Relaxed structures: FePtPdNi

In FePtPdNi, every Fe atom was replaced by Mn, Co or Ru. Each began in the structure of FePtPdNi, and the atoms and the lattice relaxed within its symmetry.

FePtPdNi (Pmmm), spin-polarized, relaxed in PBEsol (GPAW):
{"group": "Pmmm", "cell": {"a": 3.634, "b": 3.793, "c": 3.807}, "sites": [["Fe", "1a", 0, 0, 0], ["Ni", "1g", 0, 0.5, 0.5], ["Pd", "1d", 0.5, 0, 0.5], ["Pt", "1f", 0.5, 0.5, 0]]}

FePtPdNi (Pmmm), spin-polarized, relaxed in optB86b-vdW (VASP):
{"group": "Pmmm", "cell": {"a": 3.643, "b": 3.817, "c": 3.839}, "sites": [["Fe", "1a", 0, 0, 0], ["Ni", "1g", 0, 0.5, 0.5], ["Pd", "1d", 0.5, 0, 0.5], ["Pt", "1f", 0.5, 0.5, 0]]}

MnPtPdNi (Pmmm), spin-polarized, relaxed in PBEsol (GPAW):
{"group": "Pmmm", "cell": {"a": 3.665, "b": 3.795, "c": 3.822}, "sites": [["Mn", "1a", 0, 0, 0], ["Ni", "1g", 0, 0.5, 0.5], ["Pd", "1d", 0.5, 0, 0.5], ["Pt", "1f", 0.5, 0.5, 0]]}

MnPtPdNi (Pmmm), spin-polarized, relaxed in optB86b-vdW (VASP):
{"group": "Pmmm", "cell": {"a": 3.679, "b": 3.82, "c": 3.856}, "sites": [["Mn", "1a", 0, 0, 0], ["Ni", "1g", 0, 0.5, 0.5], ["Pd", "1d", 0.5, 0, 0.5], ["Pt", "1f", 0.5, 0.5, 0]]}

CoPtPdNi (Pmmm), spin-polarized, relaxed in PBEsol (GPAW):
{"group": "Pmmm", "cell": {"a": 3.592, "b": 3.766, "c": 3.789}, "sites": [["Co", "1a", 0, 0, 0], ["Ni", "1g", 0, 0.5, 0.5], ["Pd", "1d", 0.5, 0, 0.5], ["Pt", "1f", 0.5, 0.5, 0]]}

CoPtPdNi (Pmmm), spin-polarized, relaxed in optB86b-vdW (VASP):
{"group": "Pmmm", "cell": {"a": 3.605, "b": 3.789, "c": 3.821}, "sites": [["Co", "1a", 0, 0, 0], ["Ni", "1g", 0, 0.5, 0.5], ["Pd", "1d", 0.5, 0, 0.5], ["Pt", "1f", 0.5, 0.5, 0]]}

RuPtPdNi (Pmmm), relaxed in optB86b-vdW (VASP):
{"group": "Pmmm", "cell": {"a": 3.789, "b": 3.793, "c": 3.803}, "sites": [["Ni", "1f", 0.5, 0.5, 0], ["Pd", "1d", 0.5, 0, 0.5], ["Pt", "1g", 0, 0.5, 0.5], ["Ru", "1a", 0, 0, 0]]}

RuPtPdNi (Pmmm), held on the lattice of FePtPdNi, spin-polarized, relaxed in PBEsol (GPAW):
{"group": "Pmmm", "cell": {"a": 3.635, "b": 3.792, "c": 3.807}, "sites": [["Ni", "1g", 0, 0.5, 0.5], ["Pd", "1d", 0.5, 0, 0.5], ["Pt", "1f", 0.5, 0.5, 0], ["Ru", "1a", 0, 0, 0]]}

RuPtPdNi (Pmmm), held on the lattice of FePtPdNi, spin-polarized, relaxed in optB86b-vdW (VASP):
{"group": "Pmmm", "cell": {"a": 3.643, "b": 3.817, "c": 3.839}, "sites": [["Ni", "1g", 0, 0.5, 0.5], ["Pd", "1d", 0.5, 0, 0.5], ["Pt", "1f", 0.5, 0.5, 0], ["Ru", "1a", 0, 0, 0]]}
